Relaxed structures: PbCdS2

In PbCdS2 at 2 GPa, every Cd atom was replaced by Mg, Zn or Hg. Each began in the structure of PbCdS2, and the atoms and the lattice relaxed at 2 GPa within its symmetry.

PbMgS2 (P3m1), at 2 GPa, relaxed in r2SCAN (VASP):
{"group": "P3m1", "cell": {"a": 4.013, "c": 7.722}, "sites": [["Mg", "1a", 0, 0, 0.0026], ["Pb", "1b", "1/3", "2/3", 0.5114], ["S", "1a", 0, 0, 0.3254], ["S", "1b", "1/3", "2/3", 0.9145]]}

PbMgS2 (P3m1), at 2 GPa, relaxed in PBEsol (Quantum ESPRESSO):
{"group": "P3m1", "cell": {"a": 4.002, "c": 7.63}, "sites": [["Mg", "1a", 0, 0, 0.0026], ["Pb", "1b", "1/3", "2/3", 0.5131], ["S", "1a", 0, 0, 0.3272], ["S", "1b", "1/3", "2/3", 0.9111]]}

PbZnS2 (P3m1), at 2 GPa, relaxed in r2SCAN (VASP):
{"group": "P3m1", "cell": {"a": 3.85, "c": 7.805}, "sites": [["Pb", "1b", "1/3", "2/3", 0.5094], ["S", "1a", 0, 0, 0.3149], ["S", "1b", "1/3", "2/3", 0.9257], ["Zn", "1a", 0, 0, 0.0039]]}

PbZnS2 (P3m1), at 2 GPa, relaxed in PBEsol (Quantum ESPRESSO):
{"group": "P3m1", "cell": {"a": 3.818, "c": 7.697}, "sites": [["Pb", "1b", "1/3", "2/3", 0.5123], ["S", "1a", 0, 0, 0.3144], ["S", "1b", "1/3", "2/3", 0.9229], ["Zn", "1a", 0, 0, 0.0044]]}

PbHgS2 (P3m1), at 2 GPa, relaxed in r2SCAN (VASP):
{"group": "P3m1", "cell": {"a": 4.149, "c": 7.822}, "sites": [["Hg", "1a", 0, 0, 0.0017], ["Pb", "1b", "1/3", "2/3", 0.5097], ["S", "1a", 0, 0, 0.338], ["S", "1b", "1/3", "2/3", 0.9046]]}

PbHgS2 (P3m1), at 2 GPa, relaxed in PBEsol (Quantum ESPRESSO):
{"group": "P3m1", "cell": {"a": 4.118, "c": 7.699}, "sites": [["Hg", "1a", 0, 0, 0.0023], ["Pb", "1b", "1/3", "2/3", 0.5112], ["S", "1a", 0, 0, 0.3375], ["S", "1b", "1/3", "2/3", 0.903]]}
